WPt2SSe5 (P3m1)

WPt2SSe5 was derived from SnPt2SSe5 (P3m1; itself made from PtSe2 by substitution) by replacing Sn by W.

Structure relaxed by r2SCAN+rVV10 in the program VASP. Relaxed separately: rev-vdW-DF2 (VASP).

Computing times, on virtual CPUs of a shared Intel Xeon server
Method | k-points | One run
r2SCAN+rVV10 (VASP) | 9×9×2 | 3.6 min on 2 CPUs
rev-vdW-DF2 (VASP) | 9×9×2 | 2.4 min on 1 CPU
r2SCAN-L (VASP) | 9×9×2 | 2.4 min on 1 CPU
r2SCAN (VASP) | 9×9×2 | 7.1 min on 1 CPU
HSE06 (VASP) | 8×8×2 | 8.8 min on 8 CPUs
MN12-SX (VASP) | 5×5×1 | 7.4 min on 4 CPUs
One run is the wall time to compute the 9-atom cell from scratch, at fixed geometry with those k-points, plus any analysis of its bands, orbitals and charges, which differs between methods. HSE06 (VASP) takes its exact exchange from every second k-point along each axis.

A machine-learned potential finds that this structure, once disturbed, distorts and gains at least 56 meV per atom. The formation energy's elemental references include the S8 molecule. The density of states is a broadened average over interpolated bands, and can be 20% or more from the value at the Fermi level itself.

The crystal is trigonal (P3m1). Its primitive cell in JSON:
{"lattice_angstrom": [[-1.7918, -3.1036, 0.0], [3.5837, 0.0, 0.0], [0.0, 0.0, 17.24]], "species": ["S", "Se", "Se", "Se", "Se", "Se", "W", "Pt", "Pt"], "fractional": [[0.3333, 0.6667, 0.411], [0.6667, 0.3333, 0.2601], [0.3333, 0.6667, 0.0824], [0.6667, 0.3333, 0.5719], [0.6667, 0.3333, 0.9217], [0.3333, 0.6667, 0.7504], [0.0, 0.0, 0.6611], [0.0, 0.0, 0.0019], [0.0, 0.0, 0.3395]]}

Property | Method and value
Formation energy (eV/atom) | r2SCAN+rVV10 gives −0.371, rev-vdW-DF2 gives −0.307
Volume per atom (Å³) | r2SCAN+rVV10 gives 21.31, rev-vdW-DF2 gives 20.99
Density of states at E_F (states/eV per atom) | r2SCAN+rVV10 gives 0.14, rev-vdW-DF2 gives 0.17

It has no band gap in r2SCAN+rVV10, and the states at the Fermi level are mainly W d and Se p. It has none in HSE06 either.